Relaxed structures: Pt4NiPd3Si4

In Pt4NiPd3Si4, every Pt atom was replaced by Co, Ru or Ir. Each began in the structure of Pt4NiPd3Si4, and the atoms and the lattice relaxed within its symmetry.

Pt4NiPd3Si4 (I-42m), relaxed in PBEsol:
{"group": "I-42m", "cell": {"a": 5.201, "c": 12.344}, "sites": [["Ni", "2b", 0, 0, 0.5], ["Pd", "2a", 0, 0, 0], ["Pd", "4c", 0, 0.5, 0], ["Pt", "8i", 0.2434, 0.2434, 0.6858], ["Si", "8i", 0.2384, 0.2384, 0.3728]]}

Pt4NiPd3Si4 (I-42m), relaxed in HSE06:
{"group": "I-42m", "cell": {"a": 5.213, "c": 12.339}, "sites": [["Ni", "2b", 0, 0, 0.5], ["Pd", "2a", 0, 0, 0], ["Pd", "4c", 0, 0.5, 0], ["Pt", "8i", 0.2423, 0.2423, 0.6873], ["Si", "8i", 0.2377, 0.2377, 0.3737]]}

Pt4NiPd3Si4 (I-42m), relaxed in HSE12:
{"group": "I-42m", "cell": {"a": 5.204, "c": 12.319}, "sites": [["Ni", "2b", 0, 0, 0.5], ["Pd", "2a", 0, 0, 0], ["Pd", "4c", 0, 0.5, 0], ["Pt", "8i", 0.2424, 0.2424, 0.6874], ["Si", "8i", 0.2375, 0.2375, 0.3739]]}

Co4NiPd3Si4 (I-42m), spin-polarized, unstable to distortion according to a learned potential, relaxed in r2SCAN (doubtful):
{"group": "I-42m", "cell": {"a": 5.18, "c": 11.891}, "sites": [["Co", "8i", 0.1999, 0.1999, 0.6836], ["Ni", "2b", 0, 0, 0.5], ["Pd", "2a", 0, 0, 0], ["Pd", "4c", 0, 0.5, 0], ["Si", "8i", 0.2449, 0.2449, 0.3675]]}

Co4NiPd3Si4 (I-42m), spin-polarized, unstable to distortion according to a learned potential, relaxed in HSE12 (doubtful):
{"group": "I-42m", "cell": {"a": 5.232, "c": 12.142}, "sites": [["Co", "8i", 0.1833, 0.1833, 0.6869], ["Ni", "2b", 0, 0, 0.5], ["Pd", "2a", 0, 0, 0], ["Pd", "4c", 0, 0.5, 0], ["Si", "8i", 0.2465, 0.2465, 0.3722]]}

Ru4NiPd3Si4 (I-42m), spin-polarized, relaxed in r2SCAN (doubtful):
{"group": "I-42m", "cell": {"a": 5.127, "c": 12.475}, "sites": [["Ni", "2b", 0, 0, 0.5], ["Pd", "2a", 0, 0, 0], ["Pd", "4c", 0, 0.5, 0], ["Ru", "8i", 0.2057, 0.2057, 0.6829], ["Si", "8i", 0.2398, 0.2398, 0.8663]]}

Ru4NiPd3Si4 (I-42m), spin-polarized, relaxed in HSE06 (doubtful):
{"group": "I-42m", "cell": {"a": 5.097, "c": 12.54}, "sites": [["Ni", "2b", 0, 0, 0.5], ["Pd", "2a", 0, 0, 0], ["Pd", "4c", 0, 0.5, 0], ["Ru", "8i", 0.2071, 0.2071, 0.6824], ["Si", "8i", 0.2377, 0.2377, 0.8652]]}

Ru4NiPd3Si4 (I-42m), spin-polarized, relaxed in HSE12 (doubtful):
{"group": "I-42m", "cell": {"a": 5.116, "c": 12.492}, "sites": [["Ni", "2b", 0, 0, 0.5], ["Pd", "2a", 0, 0, 0], ["Pd", "4c", 0, 0.5, 0], ["Ru", "8i", 0.2379, 0.2379, 0.6831], ["Si", "8i", 0.2486, 0.2486, 0.8682]]}

Ir4NiPd3Si4 (I-42m), unstable to distortion according to a learned potential, relaxed in r2SCAN:
{"group": "I-42m", "cell": {"a": 5.156, "c": 12.442}, "sites": [["Ir", "8i", 0.2053, 0.2053, 0.6856], ["Ni", "2b", 0, 0, 0.5], ["Pd", "2a", 0, 0, 0], ["Pd", "4c", 0, 0.5, 0], ["Si", "8i", 0.2476, 0.2476, 0.869]]}

Ir4NiPd3Si4 (I-42m), unstable to distortion according to a learned potential, relaxed in HSE06:
{"group": "I-42m", "cell": {"a": 5.138, "c": 12.424}, "sites": [["Ir", "8i", 0.2033, 0.2033, 0.6876], ["Ni", "2b", 0, 0, 0.5], ["Pd", "2a", 0, 0, 0], ["Pd", "4c", 0, 0.5, 0], ["Si", "8i", 0.2487, 0.2487, 0.8702]]}

Ir4NiPd3Si4 (I-42m), unstable to distortion according to a learned potential, relaxed in HSE12:
{"group": "I-42m", "cell": {"a": 5.132, "c": 12.403}, "sites": [["Ir", "8i", 0.2024, 0.2024, 0.6883], ["Ni", "2b", 0, 0, 0.5], ["Pd", "2a", 0, 0, 0], ["Pd", "4c", 0, 0.5, 0], ["Si", "8i", 0.2498, 0.2498, 0.8706]]}

Co4NiPd3Si4 (I-42m), held on the lattice of Pt4NiPd3Si4, spin-polarized, relaxed in PBEsol:
{"group": "I-42m", "cell": {"a": 5.201, "c": 12.344}, "sites": [["Co", "8i", 0.1983, 0.1983, 0.6868], ["Ni", "2b", 0, 0, 0.5], ["Pd", "2a", 0, 0, 0], ["Pd", "4c", 0, 0.5, 0], ["Si", "8i", 0.2449, 0.2449, 0.3662]]}

Co4NiPd3Si4 (I-42m), held on the lattice of Pt4NiPd3Si4, spin-polarized, relaxed in r2SCAN (doubtful):
{"group": "I-42m", "cell": {"a": 5.236, "c": 12.351}, "sites": [["Co", "8i", 0.1787, 0.1787, 0.6894], ["Ni", "2b", 0, 0, 0.5], ["Pd", "2a", 0, 0, 0], ["Pd", "4c", 0, 0.5, 0], ["Si", "8i", 0.2469, 0.2469, 0.3709]]}

Co4NiPd3Si4 (I-42m), held on the lattice of Pt4NiPd3Si4, spin-polarized, relaxed in HSE06 (doubtful):
{"group": "I-42m", "cell": {"a": 5.214, "c": 12.338}, "sites": [["Co", "8i", 0.1833, 0.1833, 0.6882], ["Ni", "2b", 0, 0, 0.5], ["Pd", "2a", 0, 0, 0], ["Pd", "4c", 0, 0.5, 0], ["Si", "8i", 0.2469, 0.2469, 0.3723]]}
